Relaxed structures: BeSe

In BeSe, a fraction x of the Be atoms was replaced by Mn. Every composition used one cell of 8 atoms with 4 of these sites, and the atoms and the lattice relaxed.

BeSe (F-43m), relaxed in r2SCAN (VASP):
{"group": "F-43m", "cell": {"a": 5.168}, "sites": [["Be", "4a", 0, 0, 0], ["Se", "4c", 0.25, 0.25, 0.25]]}

MnBe3Se4 (P-43m), spin-polarized, not the ground state, relaxed in PBEsol (VASP):
{"group": "P-43m", "cell": {"a": 5.304}, "sites": [["Be", "3c", 0, 0.5, 0.5], ["Mn", "1a", 0, 0, 0], ["Se", "4e", 0.2648, 0.2648, 0.2648]]}

MnBe3Se4 (P-43m), spin-polarized, not the ground state, relaxed in HSE06 (VASP):
{"group": "P-43m", "cell": {"a": 5.352}, "sites": [["Be", "3c", 0, 0.5, 0.5], ["Mn", "1a", 0, 0, 0], ["Se", "4e", 0.267, 0.267, 0.267]]}

MnBeSe2 (P-4m2), spin-polarized, relaxed in r2SCAN (VASP):
{"group": "P-4m2", "cell": {"a": 3.842, "c": 5.734}, "sites": [["Be", "1c", 0.5, 0.5, 0.5], ["Mn", "1a", 0, 0, 0], ["Se", "2g", 0, 0.5, 0.7145]]}

MnBeSe2 (P-4m2), spin-polarized, relaxed in PBEsol (VASP):
{"group": "P-4m2", "cell": {"a": 3.796, "c": 5.678}, "sites": [["Be", "1c", 0.5, 0.5, 0.5], ["Mn", "1a", 0, 0, 0], ["Se", "2g", 0, 0.5, 0.7159]]}

MnBeSe2 (P-4m2), spin-polarized, relaxed in HSE06 (VASP):
{"group": "P-4m2", "cell": {"a": 3.845, "c": 5.752}, "sites": [["Be", "1c", 0.5, 0.5, 0.5], ["Mn", "1a", 0, 0, 0], ["Se", "2g", 0, 0.5, 0.7119]]}

Mn3BeSe4 (P-43m), spin-polarized, not the ground state, relaxed in PBEsol (VASP):
{"group": "P-43m", "cell": {"a": 5.654}, "sites": [["Be", "1b", 0.5, 0.5, 0.5], ["Mn", "3d", 0, 0, 0.5], ["Se", "4e", 0.2692, 0.2692, 0.7308]]}

Mn3BeSe4 (P-43m), spin-polarized, not the ground state, relaxed in HSE06 (VASP):
{"group": "P-43m", "cell": {"a": 5.748}, "sites": [["Be", "1b", 0.5, 0.5, 0.5], ["Mn", "3d", 0, 0, 0.5], ["Se", "4e", 0.2713, 0.2713, 0.7287]]}

MnSe (F-43m), spin-polarized, relaxed in r2SCAN (VASP):
{"group": "F-43m", "cell": {"a": 5.923}, "sites": [["Mn", "4a", 0, 0, 0], ["Se", "4c", 0.25, 0.25, 0.25]]}

MnSe (F-43m), spin-polarized, relaxed in HSE06 (VASP):
{"group": "F-43m", "cell": {"a": 5.961}, "sites": [["Mn", "4a", 0, 0, 0], ["Se", "4c", 0.25, 0.25, 0.25]]}
